Crystal record: TiSn3S4Te4 (C2/m)

The starting structure is that of SnS2 (Fd-3m), with 1/2 of the S replaced by Te and 1/4 of the Sn replaced by Ti in one ordered arrangement.

r2SCAN: meta-GGA DFT (VASP), gave the structure
PBEsol: plane-wave DFT (GPAW), relaxed for itself
MACE-MPA-0: machine-learned potential, relaxed for itself
LDA: plane-wave DFT (VASP), at the r2SCAN geometry

Computing times, on virtual CPUs of a shared Intel Xeon server
Method | k-points | One run
r2SCAN (VASP) | 5×5×5 | not given
r2SCAN (GPAW) | 5×5×5 | 6.3 min on 8 CPUs
PBEsol (GPAW) | 5×5×5 | 2.8 min on 6 CPUs
LDA (VASP) | 5×5×5 | not given
LAK (VASP) | 5×5×5 | not given
MACE-MPA-0 | n/a | under 1 s on 1 CPU
One run is the wall time to compute the 12-atom cell from scratch, at fixed geometry with those k-points, plus any analysis of its bands, orbitals and charges, which differs between methods.

The formation energy's elemental references include the S8 molecule. The density of states is a broadened average over interpolated bands, and can be 20% or more from the value at the Fermi level itself. The k-mesh alone can make changes of about 3% in the density of states, so its trend here is hardly resolved.

Monoclinic, C2/m (No. 12), with a = 12.833 Å, b = 8.563 Å, c = 7.312 Å, β = 123.5°
S 8j (0.0057, 0.298, 0.270)
Ti 2d (0, 1/2, 1/2)
Sn 4f (1/4, 1/4, 1/2), 2b (0, 1/2, 0)
Te 4i (0.2227, 0, 0.751), 4i (0.2337, 0, 0.205)

Formation energy (eV/atom): r2SCAN gives −0.491, PBEsol gives −0.436, MACE-MPA-0 gives −0.434
Volume per atom (Å³): r2SCAN gives 27.91, PBEsol gives 26.63, MACE-MPA-0 gives 28.46
Bulk modulus (GPa): MACE-MPA-0 gives 26
Density of states within 0.4 eV of E_F (states/eV per atom): r2SCAN gives 0.34, PBEsol gives 0.40, LDA gives 0.44
Highest phonon at Γ (cm⁻¹): MACE-MPA-0 gives 277

It has no band gap in r2SCAN, and the states at the Fermi level are mainly Te p and Ti d.

At 0 K, local-orbital optB88-vdW in the program CP2K finds no imaginary vibration at the zone centre.